Relaxed structures: AlIn2GaP4

The amount of Si in AlIn2GaP4 was varied, by putting it in place of one P atom (site 2 of 4) in cells of 32, 16 and 8 atoms. In each cell the atoms and the lattice relaxed.

AlIn2GaP4 (Pm), relaxed in PBEsol+D3(BJ) (GPAW):
{"group": "Pm", "cell": {"a": 6.526, "b": 3.959, "c": 6.872, "beta": 90.02}, "sites": [["Al", "1a", 0.5014, 0, 0.8361], ["Ga", "1a", 0.0004, 0, 0.1632], ["In", "1b", 0.4984, 0.5, 0.3289], ["In", "1b", 0.9974, 0.5, 0.6716], ["P", "1a", 0.1404, 0, 0.8474], ["P", "1a", 0.6383, 0, 0.1512], ["P", "1b", 0.1124, 0.5, 0.3224], ["P", "1b", 0.6113, 0.5, 0.6794]]}

AlIn2GaP4 (Pm), relaxed in r2SCAN+D4 (our DFT code):
{"group": "Pm", "cell": {"a": 6.575, "b": 3.984, "c": 6.931, "beta": 90.03}, "sites": [["Al", "1a", 0.5012, 0, 0.8373], ["Ga", "1a", 0.0001, 0, 0.1623], ["In", "1b", 0.4984, 0.5, 0.3286], ["In", "1b", 0.9978, 0.5, 0.6713], ["P", "1a", 0.1407, 0, 0.8498], ["P", "1a", 0.6404, 0, 0.1504], ["P", "1b", 0.111, 0.5, 0.32], ["P", "1b", 0.6104, 0.5, 0.6803]]}

Si substituting for P (site 2 of 4) in AlIn2GaP4 (Pm), 6.25% Si, relaxed in r2SCAN (our DFT code):
32
Lattice="-6.6334 0 -6.9708 6.6368 0 -6.974 6.6351 -7.9789 -0.0016" pbc="T T T"
P 4.257 -3.961 -12.89
Ga -0.001 -0.005 -12.837
In 3.329 -5.984 -11.67
P 0.743 -1.995 -11.714
In 3.304 -1.972 -11.638
In 6.643 -5.984 -9.286
In -0.022 -2.018 -9.269
P 4.078 -5.984 -9.218
P -2.576 -1.982 -9.199
P 4.059 -2.007 -9.201
Al 3.341 -7.967 -8.107
Al 3.341 -4.001 -8.107
Al 3.294 -0.04 -8.083
P 0.968 -3.997 -8.024
P 7.549 -3.969 -8.014
P 0.914 -0.02 -8.012
P 4.255 -7.97 -5.933
Ga -0.003 -3.984 -5.865
P 4.255 -3.999 -5.933
P 4.255 -0.029 -5.918
Ga 6.627 -7.968 -5.839
Ga 6.627 -4 -5.839
P 0.731 -5.984 -4.772
P 7.411 -5.984 -4.745
P 0.742 -1.994 -4.742
In 3.302 -2.017 -4.665
In 3.298 -5.984 -4.646
In 6.58 -5.984 -2.301
In -0.024 -1.972 -2.296
Si 4.046 -5.984 -2.214
P 7.601 -7.971 -1.053
Al 3.292 -3.95 -1.11

Si substituting for P (site 2 of 4) in AlIn2GaP4 (Pm), 6.25% Si, relaxed in PBEsol (our DFT code):
32
Lattice="-6.6049 0 -6.9379 6.6085 0 -6.9412 6.6067 -7.9586 -0.0017" pbc="T T T"
P 4.237 -3.95 -12.825
Ga -0.001 -0.006 -12.773
P 0.741 -1.99 -11.658
In 3.316 -5.969 -11.619
In 3.289 -1.967 -11.584
P 4.065 -5.969 -9.181
In 6.618 -5.969 -9.241
P -2.563 -1.976 -9.16
In -0.021 -2.013 -9.224
P 4.044 -2.003 -9.161
Al 3.33 -7.946 -8.074
Al 3.33 -3.992 -8.074
P 0.96 -3.989 -7.989
P 7.512 -3.959 -7.977
P 0.905 -0.02 -7.976
Al 3.281 -0.041 -8.049
P 4.235 -7.949 -5.9
P 4.235 -3.989 -5.9
P 4.236 -0.029 -5.885
Ga 6.6 -7.948 -5.806
Ga -0.002 -3.973 -5.833
Ga 6.6 -3.99 -5.806
P 0.729 -5.969 -4.749
P 7.38 -5.969 -4.718
P 0.739 -1.989 -4.718
In 3.282 -5.969 -4.63
In 3.287 -2.012 -4.645
In 6.554 -5.969 -2.289
In -0.023 -1.967 -2.284
Si 4.026 -5.969 -2.205
P 7.565 -7.949 -1.051
Al 3.279 -3.938 -1.11

Si substituting for P (site 2 of 4) in AlIn2GaP4 (Pm), 6.25% Si, relaxed in r2SCAN+D4 (our DFT code):
32
Lattice="-6.6111 0 -6.9462 6.614 0 -6.949 6.6126 -7.9522 -0.0014" pbc="T T T"
P 4.243 -3.947 -12.844
Ga -0.001 -0.006 -12.79
P 0.74 -1.988 -11.672
In 3.318 -5.964 -11.629
In 3.291 -1.966 -11.597
In 6.621 -5.964 -9.252
P 4.065 -5.964 -9.187
P -2.568 -1.975 -9.167
In -0.023 -2.011 -9.235
P 4.045 -2.001 -9.169
Al 3.33 -7.94 -8.08
Al 3.33 -3.988 -8.08
Al 3.283 -0.04 -8.056
P 0.965 -3.984 -7.995
P 7.523 -3.956 -7.984
P 0.91 -0.02 -7.983
P 4.241 -7.943 -5.912
P 4.241 -3.986 -5.912
P 4.241 -0.029 -5.897
Ga 6.605 -7.942 -5.816
Ga -0.003 -3.97 -5.843
Ga 6.605 -3.987 -5.816
P 0.727 -5.964 -4.755
P 7.386 -5.964 -4.727
P 0.738 -1.988 -4.725
In 3.285 -5.964 -4.631
In 3.29 -2.011 -4.649
In 6.558 -5.964 -2.292
In -0.024 -1.965 -2.287
Si 4.031 -5.964 -2.206
Al 3.281 -3.936 -1.108
P 7.576 -7.944 -1.049

Si substituting for P (site 2 of 4) in AlIn2GaP4 (Pm), 12.5% Si, relaxed in r2SCAN (our DFT code):
16
Lattice="-6.6777 -4.0037 0.0029 6.6777 -4.0037 -0.0029 -0.0031 -4.0037 6.9461" pbc="T T T"
P -2.391 -3.984 1.049
P 4.287 -4.024 1.046
Ga -0.006 -8.021 1.118
Ga -0.006 -3.99 1.118
P 0.724 -6.005 2.2
P 0.783 -2.002 2.21
In -3.334 -6.005 2.266
In 3.285 -6.005 2.31
In -0.052 -10.009 4.642
P -2.57 -6.005 4.714
In 0.006 -6.005 4.667
Si 4.093 -6.005 4.756
Al 3.312 -8.063 5.831
Al -3.366 -7.952 5.834
P 0.944 -8.028 5.903
P 0.944 -3.983 5.903

Si substituting for P (site 2 of 4) in AlIn2GaP4 (Pm), 12.5% Si, relaxed in PBEsol (our DFT code):
16
Lattice="-6.6541 -3.9882 0.0028 6.6541 -3.9882 -0.0028 -0.003 -3.9882 6.9151" pbc="T T T"
P -2.383 -3.965 1.049
P 4.271 -4.011 1.046
Ga -0.007 -7.991 1.117
Ga -0.007 -3.973 1.117
P 0.722 -5.982 2.19
P 0.784 -1.994 2.203
In -3.322 -5.982 2.253
In 3.269 -5.982 2.3
In -0.051 -9.971 4.62
In 0.01 -5.982 4.646
P -2.553 -5.982 4.685
Si 4.078 -5.982 4.733
Al 3.301 -8.033 5.803
Al -3.353 -7.919 5.806
P 0.936 -7.999 5.875
P 0.936 -3.966 5.875

Si substituting for P (site 2 of 4) in AlIn2GaP4 (Pm), 12.5% Si, relaxed in r2SCAN+D4 (our DFT code):
16
Lattice="-6.6557 -3.991 0.0018 6.6557 -3.991 -0.0018 -0.002 -3.991 6.9192" pbc="T T T"
P -2.382 -3.97 1.046
P 4.274 -4.012 1.044
Ga -0.006 -7.996 1.114
Ga -0.006 -3.977 1.114
P 0.721 -5.987 2.191
P 0.781 -1.996 2.201
In -3.323 -5.987 2.256
In 3.272 -5.987 2.303
In -0.051 -9.978 4.624
In 0.006 -5.987 4.649
P -2.56 -5.987 4.694
Si 4.079 -5.987 4.74
Al 3.303 -8.038 5.808
Al -3.353 -7.926 5.809
P 0.942 -8.003 5.879
P 0.942 -3.971 5.879

Si substituting for P (site 2 of 4) in AlIn2GaP4 (Pm), 25% Si, relaxed in r2SCAN (our DFT code):
8
Lattice="0 -3.9764 0 -6.742 0 0.0085 0.0093 0 -7.0157" pbc="T T T"
P -2.396 0 -5.958
Ga 0.002 0 -5.89
P -5.964 -1.988 -4.791
In -3.393 -1.988 -4.71
Si -2.568 -1.988 -2.259
In -0.006 -1.988 -2.331
Al -3.441 0 -1.061
P -5.793 0 -1.034

Si substituting for P (site 2 of 4) in AlIn2GaP4 (Pm), 25% Si, relaxed in PBEsol (our DFT code):
8
Lattice="0 -3.9603 0 -6.7208 0 0.0073 0.0081 0 -6.9766" pbc="T T T"
P -2.389 0 -5.92
Ga -0.001 0 -5.853
P -5.944 -1.98 -4.763
In -3.386 -1.98 -4.687
In -0.004 -1.98 -2.319
Si -2.556 -1.98 -2.249
Al -3.43 0 -1.06
P -5.78 0 -1.03

Si substituting for P (site 2 of 4) in AlIn2GaP4 (Pm), 25% Si, relaxed in PBEsol+D3(BJ) (GPAW):
8
Lattice="0 -3.9281 0 -6.6836 0 0.0056 0.0064 0 -6.9155" pbc="T T T"
P -2.39 0 -5.867
Ga -0.007 0 -5.799
P -5.902 -1.964 -4.708
In -3.372 -1.964 -4.642
In -0.004 -1.964 -2.298
Si -2.534 -1.964 -2.232
Al -3.413 0 -1.06
P -5.746 0 -1.037

Si substituting for P (site 2 of 4) in AlIn2GaP4 (Pm), 25% Si, relaxed in r2SCAN+D4 (our DFT code):
8
Lattice="0 -3.9577 0 -6.7242 0 0.0087 0.0095 0 -6.9937" pbc="T T T"
P -2.388 0 -5.94
Ga 0 0 -5.872
P -5.947 -1.979 -4.775
In -3.386 -1.979 -4.693
Si -2.559 -1.979 -2.254
In -0.006 -1.979 -2.326
Al -3.434 0 -1.056
P -5.778 0 -1.029
